Relaxed structures: GeSe

Sheets with different numbers of (100) layers were taken from layered GeSe, stacked as in the bulk. Each sheet stands free in vacuum, and its atoms and in-plane lattice relaxed.

A sheet of GeSe (Pnma), 1 layer, relaxed in rev-vdW-DF2 (VASP):
4
Lattice="4.2599 0 0 0 3.9581 0 0 0 15.7881" pbc="T T F"
Se 2.192 2.969 6.605
Ge 0.432 0.99 6.664
Ge 2.562 2.969 9.124
Se 0.062 0.99 9.183

A sheet of GeSe (Pnma), 2 layers, relaxed in rev-vdW-DF2 (VASP):
8
Lattice="4.3477 0 0 0 3.9227 0 0 0 21.3012" pbc="T T F"
Ge 0.444 0.981 6.577
Se 2.186 2.942 6.684
Se 0.019 0.981 9.088
Ge 2.63 2.942 9.218
Ge 1.718 0.981 12.083
Se 4.328 2.942 12.213
Se 2.162 0.981 14.617
Ge 3.904 2.942 14.724

A sheet of GeSe (Pnma), 4 layers, relaxed in rev-vdW-DF2 (VASP):
16
Lattice="4.3887 0 0 0 3.8985 0 0 0 32.3273" pbc="T T F"
Ge 0.476 0.975 6.597
Se 2.216 2.924 6.73
Se 0.028 0.975 9.11
Ge 2.679 2.924 9.267
Ge 1.7 0.975 12.029
Se 4.371 2.924 12.272
Se 2.176 0.975 14.57
Ge 3.895 2.924 14.816
Ge 0.494 0.975 17.512
Se 2.213 2.924 17.757
Se 0.018 0.975 20.055
Ge 2.689 2.924 20.299
Ge 1.71 0.975 23.06
Se 4.36 2.924 23.218
Se 2.172 0.975 25.598
Ge 3.913 2.924 25.73
